Cu8SiGe3S12 (P1)

This crystal was derived from Ag2SiS3 (P21/c) by replacing 75% of the Si by Ge in an ordered pattern, then replacing Ag by Cu.

The geometry is from r2SCAN (VASP, 500 eV cutoff). Single-point runs followed with the hybrid HSE06 (VASP).

Computing times, on virtual CPUs of a shared Intel Xeon server
Method | k-points | One run
r2SCAN (VASP) | 4×3×2 | 7.9 min on 16 CPUs
HSE06 (VASP) | 2×2×1 | 3.3 min on 16 CPUs
One run is the wall time to compute the 24-atom cell from scratch, at fixed geometry with those k-points, plus any analysis of its bands, orbitals and charges, which differs between methods.

An atom moved by 1.6 Å as the cell relaxed, so its bonds may not be those that it was built with. The formation energy's elemental references include the S8 molecule.

Method | Band gap (eV) | Formation energy (eV/atom) | Volume per atom (Å³) | Harmonic-mean electron mass (m_e)
r2SCAN | 0.89 | −0.409 | 18.95 | 0.964
HSE06 | 1.75 | n/a | n/a | n/a

In r2SCAN the gap is indirect; the valence edge is mainly Cu d and S p; the conduction edge is mainly S p, Ge s and Cu d. PBEsol in the program VASP disagrees on the harmonic-mean electron mass, giving 0.202 m_e.

The crystal is triclinic (P1). Its primitive cell in POSCAR format:
Cu8SiGe3S12
1.0
6.4661 -0.0135 -0.1139
-0.0137 6.3325 -0.0189
-6.3738 -0.0216 11.2205
Ge Si S Cu
3 1 12 8
Direct
0.3087 0.1596 0.9947
0.6902 0.843 0.0059
0.6896 0.6513 0.5054
0.3132 0.3474 0.498
0.0022 0.2819 0.828
0.9976 0.7206 0.1728
0.9975 0.7783 0.6718
0.0213 0.2223 0.3381
0.3316 0.6964 0.5017
0.6482 0.2873 0.5004
0.6666 0.209 0.9988
0.334 0.7932 0.0033
0.3164 0.2616 0.6567
0.6785 0.7346 0.3364
0.6758 0.7669 0.8349
0.3258 0.236 0.1661
0.0162 0.6406 0.8411
0.9853 0.3608 0.163
0.9765 0.1362 0.6583
0.0189 0.8613 0.3426
0.3292 0.8741 0.1951
0.6692 0.1266 0.8024
0.6817 0.3857 0.2934
0.3261 0.6255 0.6913